Orthorhombic Cu2Pd2In3Sn from first principles

Cu2Pd2In3Sn was modelled from Ni2Au2In3Sn (Pmm2; itself made from Au4In3Sn by substitution) by replacing Ni by Cu, then replacing Au by Pd.

How was it computed?
r2SCAN: meta-GGA DFT (VASP), gave the structure
PBEsol: plane-wave DFT (VASP), relaxed for itself
MACE-MPA-0: machine-learned potential, relaxed for itself

Computing times, on virtual CPUs of a shared Intel Xeon server
Method | k-points | One run
r2SCAN (VASP) | 11×10×4 | not given
r2SCAN (GPAW) | 11×10×4 | 11 min on 8 CPUs
PBEsol (VASP) | 11×10×4 | not given
MS-PBEl (VASP) | 11×10×4 | not given
MACE-MPA-0 | n/a | under 1 s on 1 CPU
One run is the wall time to compute the 8-atom cell from scratch, at fixed geometry with those k-points, plus any analysis of its bands, orbitals and charges, which differs between methods.

The density of states is a broadened average over interpolated bands, and can be 20% or more from the value at the Fermi level itself.

Where are the atoms?
data_Cu2Pd2In3Sn
_symmetry_space_group_name_H-M 'Pmm2'
_symmetry_Int_Tables_number 25
_cell_length_a 3.303
_cell_length_b 4.252
_cell_length_c 10.356
_cell_angle_alpha 90
_cell_angle_beta 90
_cell_angle_gamma 90
loop_
_atom_site_label
_atom_site_fract_x
_atom_site_fract_y
_atom_site_fract_z
Cu1 0 0.5 0.5707
Cu2 0 0 0.4298
In1 0 0.5 0.848
In2 0 0 0.1454
In3 0.5 0 0.6482
Sn1 0.5 0.5 0.3541
Pd1 0.5 0.5 0.091
Pd2 0.5 0 0.9127

What does the calculation predict?
Method | Formation energy (eV/atom) | Volume per atom (Å³) | Bulk modulus (GPa) | Density of states at E_F (states/eV per atom)
r2SCAN | −0.210 | 18.18 | n/a | 0.34
PBEsol | −0.222 | 17.76 | n/a | 0.36
MACE-MPA-0 | −0.208 | 18.78 | 73 | n/a

It has no band gap in r2SCAN.

What is known of its stability?
At 0 K, MACE-MPA-0 finds it unstable, with imaginary vibration in a supercell of 64 atoms (down to 38i cm⁻¹).